Relaxed structures: ZrNiAuAl

Superlattices of ZrNiAuAl and HfNiAuAl were built with (0001) interfaces. Each has n planes of Zr and then n of Hf, and n was varied. Each stands free: its atoms and lattice relaxed, so the two kinds of layer share one in-plane lattice. The two pure crystals are given unstrained, in the same structure.

ZrNiAuAl (P-3m1), relaxed in PBEsol (VASP):
{"group": "P-3m1", "cell": {"a": 4.248, "c": 8.302}, "sites": [["Al", "1a", 0, 0, 0], ["Al", "1b", 0, 0, 0.5], ["Au", "2d", "1/3", "2/3", 0.5983], ["Ni", "2d", "1/3", "2/3", 0.9232], ["Zr", "2d", "1/3", "2/3", 0.227]]}

HfZrNi2Au2Al2 (P3m1), 1 + 1 superlattice, relaxed in PBEsol (VASP):
{"group": "P3m1", "cell": {"a": 4.237, "c": 8.28}, "sites": [["Al", "1a", 0, 0, 0.0007], ["Al", "1a", 0, 0, 0.501], ["Au", "1b", "1/3", "2/3", 0.5975], ["Au", "1c", "2/3", "1/3", 0.3987], ["Hf", "1b", "1/3", "2/3", 0.2267], ["Ni", "1b", "1/3", "2/3", 0.9246], ["Ni", "1c", "2/3", "1/3", 0.0781], ["Zr", "1c", "2/3", "1/3", 0.7727]]}

HfZrNi2Au2Al2 (P-3m1), 2 + 2 superlattice, relaxed in PBEsol (VASP):
{"group": "P-3m1", "cell": {"a": 4.239, "c": 16.548}, "sites": [["Al", "1a", 0, 0, 0], ["Al", "1b", 0, 0, 0.5], ["Al", "2c", 0, 0, 0.2491], ["Au", "2d", "1/3", "2/3", 0.0496], ["Au", "2d", "1/3", "2/3", 0.5497], ["Hf", "2d", "1/3", "2/3", 0.8638], ["Ni", "2d", "1/3", "2/3", 0.2103], ["Ni", "2d", "1/3", "2/3", 0.713], ["Zr", "2d", "1/3", "2/3", 0.3633]]}

HfZrNi2Au2Al2 (P3m1), 3 + 3 superlattice, relaxed in r2SCAN (VASP):
{"group": "P3m1", "cell": {"a": 4.247, "c": 25.092}, "sites": [["Al", "1a", 0, 0, 0.0016], ["Al", "1a", 0, 0, 0.167], ["Al", "1a", 0, 0, 0.3329], ["Al", "1a", 0, 0, 0.4991], ["Al", "1a", 0, 0, 0.6662], ["Al", "1a", 0, 0, 0.8337], ["Au", "1b", "1/3", "2/3", 0.2008], ["Au", "1b", "1/3", "2/3", 0.5316], ["Au", "1b", "1/3", "2/3", 0.8674], ["Au", "1c", "2/3", "1/3", 0.1338], ["Au", "1c", "2/3", "1/3", 0.4647], ["Au", "1c", "2/3", "1/3", 0.8005], ["Hf", "1b", "1/3", "2/3", 0.0762], ["Hf", "1b", "1/3", "2/3", 0.4081], ["Hf", "1c", "2/3", "1/3", 0.2578], ["Ni", "1b", "1/3", "2/3", 0.3078], ["Ni", "1b", "1/3", "2/3", 0.6407], ["Ni", "1b", "1/3", "2/3", 0.9764], ["Ni", "1c", "2/3", "1/3", 0.0268], ["Ni", "1c", "2/3", "1/3", 0.3579], ["Ni", "1c", "2/3", "1/3", 0.6916], ["Zr", "1b", "1/3", "2/3", 0.742], ["Zr", "1c", "2/3", "1/3", 0.5905], ["Zr", "1c", "2/3", "1/3", 0.9253]]}

HfZrNi2Au2Al2 (P3m1), 3 + 3 superlattice, relaxed in PBEsol (VASP):
{"group": "P3m1", "cell": {"a": 4.237, "c": 24.842}, "sites": [["Al", "1a", 0, 0, 0.001], ["Al", "1a", 0, 0, 0.167], ["Al", "1a", 0, 0, 0.3329], ["Al", "1a", 0, 0, 0.4996], ["Al", "1a", 0, 0, 0.6662], ["Al", "1a", 0, 0, 0.8336], ["Au", "1b", "1/3", "2/3", 0.2003], ["Au", "1b", "1/3", "2/3", 0.5316], ["Au", "1b", "1/3", "2/3", 0.8669], ["Au", "1c", "2/3", "1/3", 0.134], ["Au", "1c", "2/3", "1/3", 0.4653], ["Au", "1c", "2/3", "1/3", 0.8007], ["Hf", "1b", "1/3", "2/3", 0.0762], ["Hf", "1b", "1/3", "2/3", 0.4085], ["Hf", "1c", "2/3", "1/3", 0.2576], ["Ni", "1b", "1/3", "2/3", 0.3075], ["Ni", "1b", "1/3", "2/3", 0.6405], ["Ni", "1b", "1/3", "2/3", 0.9757], ["Ni", "1c", "2/3", "1/3", 0.0269], ["Ni", "1c", "2/3", "1/3", 0.3583], ["Ni", "1c", "2/3", "1/3", 0.692], ["Zr", "1b", "1/3", "2/3", 0.7422], ["Zr", "1c", "2/3", "1/3", 0.5904], ["Zr", "1c", "2/3", "1/3", 0.9249]]}

HfNiAuAl (P-3m1), relaxed in PBEsol (VASP):
{"group": "P-3m1", "cell": {"a": 4.226, "c": 8.253}, "sites": [["Al", "1a", 0, 0, 0], ["Al", "1b", 0, 0, 0.5], ["Au", "2d", "1/3", "2/3", 0.6006], ["Hf", "2d", "1/3", "2/3", 0.2269], ["Ni", "2d", "1/3", "2/3", 0.9233]]}
